Monoclinic Sn2Pb2SSe3 from first principles

This crystal was modelled from Ge4SSe3 (Pm; itself made from GeSe by substitution) by replacing Ge by Sn, then making a 2 + 2 superlattice of Sn and Pb (001) planes (on the ordered crystal's own axes).

How was it computed?
rev-vdW-DF2: plane-wave DFT (Quantum ESPRESSO), gave the structure
HSE06: hybrid DFT (PySCF), at the rev-vdW-DF2 geometry
r2SCAN: meta-GGA DFT (GPAW), at the rev-vdW-DF2 geometry

Computing times, on virtual CPUs of a shared server
Method | k-points | One run
rev-vdW-DF2 (Quantum ESPRESSO) | 6×6×2 | 3.8 min on 8 CPUs
r2SCAN (GPAW) | 6×6×2 | not given
HSE06 (PySCF) | 3×4×1 | not given
One run is the wall time to compute the 8-atom cell from scratch, at fixed geometry with those k-points, plus any analysis of its bands, orbitals and charges, which differs between methods.

An atom moved by 0.8 Å as the cell relaxed, so its bonds may not be those that it was built with. The HSE06 k-mesh misses a band edge, which was reached by a step of 0.38 eV along the rev-vdW-DF2 bands. Spin-orbit coupling is left out of the properties listed below, though the crystal holds Pb. The formation energy's elemental references include the S8 molecule. In rev-vdW-DF2, the conduction edge lies off the points of symmetry and was only roughly located, which at times puts the electron mass 10% or more off. In rev-vdW-DF2, the valence edge lies off the points of symmetry and was only roughly located, which at times puts the hole mass 10% or more off.

Where are the atoms?
The crystal is monoclinic (Pm). Its primitive cell in extended XYZ format, in Å:
8
Lattice="4.2529 0 0 0 4.3703 -0.2578 0 -0.6679 12.0527" pbc="T T T"
S 2.126 0.025 7.601
Pb 2.126 0.371 10.383
Pb 0 3.303 1.32
Sn 0 2.683 7.256
Sn 2.126 1.115 4.525
Se 2.126 1.154 1.64
Se 0 2.534 10.193
Se 0 3.624 4.261

What does the calculation predict?
Property | rev-vdW-DF2 | HSE06 | r2SCAN
Band gap (eV) | 0.49 | 0.81 | 0.65
Formation energy (eV/atom) | −0.541 | n/a | n/a
Volume per atom (Å³) | 27.91 | n/a | n/a
Harmonic-mean electron mass (m_e) | 0.209 | n/a | 0.243
Harmonic-mean hole mass (m_e) | 0.21 | n/a | 0.19

In rev-vdW-DF2 the gap is indirect; the valence edge is mainly Se p and Sn s.